Relaxed structures: TaTiAl8

In TaTiAl8, one Al atom in 32 (site 1 of 4) was replaced by B, Ga or Pb. All runs used one cell of 40 atoms, in which the atoms and the lattice relaxed.

TaTiAl8 (P2/m), relaxed in PBE:
{"group": "P2/m", "cell": {"a": 5.123, "b": 2.944, "c": 11.283, "beta": 98.57}, "sites": [["Al", "2m", 0.1983, 0, 0.5977], ["Al", "2m", 0.4007, 0, 0.2004], ["Al", "2n", 0.1035, 0.5, 0.7994], ["Al", "2n", 0.3017, 0.5, 0.402], ["Ta", "1a", 0, 0, 0], ["Ti", "1e", 0.5, 0.5, 0]]}

B substituting for Al (site 1 of 4) in TaTiAl8 (P2/m), 1 in 32, relaxed in PBE:
40
Lattice="-5.8527 -5.1159 -0.0593 5.8739 -5.1409 0.0165 0.0663 3.4684 11.1505" pbc="T T T"
Ta -2.892 -5.096 -0.039
Al -1.422 -6.009 2.148
Al 0.009 -8.566 2.163
Al 1.465 -5.989 2.19
Al -2.955 -3.388 2.174
Al -0.031 -3.441 2.187
Al 2.94 -3.421 2.237
Al -1.451 -0.883 2.187
Al 1.488 -0.902 2.219
Al 0.024 -6.835 4.422
Al -4.356 -4.282 4.433
Al 1.485 -4.236 4.443
Al -2.921 -1.694 4.434
Al 0.001 -1.718 4.425
Al -1.512 -4.298 4.462
Al 4.435 -4.278 4.466
Al 2.947 -1.66 4.497
Al -0.014 -5.126 6.602
Al 2.938 -5.133 6.624
Al -4.404 -2.577 6.606
Al -1.482 -2.599 6.619
Al 1.437 -2.548 6.63
Al 0.004 -0.062 6.631
Al 4.379 -2.573 6.657
Al -3.1 -5.234 6.935
Al 0.047 -3.37 8.837
Al -1.413 -0.777 8.84
Al -1.248 -6.013 8.853
Al 1.584 -5.91 8.867
Al 2.909 -3.358 8.87
Al -2.904 -3.246 8.871
Al 0.028 1.669 8.863
B 2.551 -0.247 9.389
Ti -1.425 -4.238 11.049
Ti 1.517 -4.201 11.087
Ta -5.731 -1.69 11.059
Ta 0.116 -1.631 11.052
Ta 3.011 -1.649 11.121
Ti -1.399 0.895 11.076
Ti 1.541 0.871 11.115

Ga substituting for Al (site 1 of 4) in TaTiAl8 (P2/m), 1 in 32, relaxed in PBE:
40
Lattice="-5.8896 -5.1281 -0.0069 5.8896 -5.1281 -0.0069 0 3.4346 11.1492" pbc="T T T"
Ti -1.466 -7.688 -0.008
Ti 1.472 -7.702 -0.008
Ta -2.941 -5.129 -0.004
Ta 5.886 -5.129 -0.004
Ti -1.479 -2.56 -0.001
Al 0 -8.542 2.227
Al -1.467 -5.999 2.231
Al 1.472 -5.996 2.219
Al -2.945 -3.414 2.234
Al 0.004 -3.417 2.221
Al 2.941 -3.417 2.221
Al -1.478 -0.871 2.238
Al 1.472 -0.875 2.238
Al 0 -6.832 4.476
Al -4.417 -4.266 4.483
Al -1.469 -4.261 4.474
Al 1.472 -4.263 4.469
Al 4.413 -4.261 4.474
Al -2.945 -1.704 4.483
Al 0.002 -1.696 4.485
Al 2.943 -1.696 4.485
Al 0.004 -5.128 6.65
Al 2.941 -5.128 6.65
Al -2.938 -5.12 6.66
Al -4.417 -2.567 6.663
Al -1.46 -2.554 6.661
Al 1.472 -2.561 6.664
Al 4.405 -2.554 6.661
Al -0.006 0.008 6.666
Al 1.472 -5.961 8.902
Al -1.456 -5.942 8.898
Al -2.925 -3.393 8.905
Al 0.008 -3.428 8.904
Al 2.937 -3.428 8.904
Al -1.489 -0.814 8.905
Ga 1.472 -0.801 8.908
Al -0.019 1.736 8.912
Ta -0.007 -1.698 11.135
Ta 2.952 -1.698 11.135
Ti 1.472 0.879 11.143

Pb substituting for Al (site 1 of 4) in TaTiAl8 (P2/m), 1 in 32, relaxed in PBE:
40
Lattice="-5.9206 -5.1856 -0.0035 5.9206 -5.1856 -0.0035 0 3.4651 11.1778" pbc="T T T"
Ti -1.48 -7.777 0.011
Ti 1.48 -7.813 0.011
Ta -2.957 -5.182 0.032
Ta -0.066 -5.242 0.021
Ta 3.026 -5.242 0.021
Ti -1.481 -2.591 0.014
Ti 1.48 -2.509 0.025
Ta -0.004 0.004 0.035
Al 1.48 -6.081 2.218
Al 0.024 -3.466 2.212
Al 2.936 -3.466 2.212
Al 0 -8.64 2.251
Al -1.488 -6.084 2.27
Al -2.96 -3.454 2.255
Al -1.472 -0.898 2.273
Al 1.48 -0.873 2.275
Al 1.48 -4.378 4.443
Al -0.004 -6.934 4.497
Al -4.44 -4.311 4.512
Al -1.413 -4.271 4.457
Al 4.373 -4.271 4.457
Al -2.956 -1.748 4.501
Al 0.024 -1.698 4.515
Al 2.936 -1.698 4.515
Al -2.808 -5.072 6.607
Al 1.48 -2.76 6.619
Al -0.152 0.113 6.61
Al 0.025 -5.232 6.659
Al 2.936 -5.232 6.659
Al -4.44 -2.614 6.693
Al -1.418 -2.553 6.682
Al 4.378 -2.553 6.682
Pb 1.48 -0.792 8.837
Al -1.395 -5.998 8.949
Al 0.007 -3.553 8.942
Al 2.953 -3.553 8.942
Al -2.865 -3.339 8.942
Al -0.096 1.847 8.946
Al 1.48 -6.067 8.955
Al -1.566 -0.812 8.952
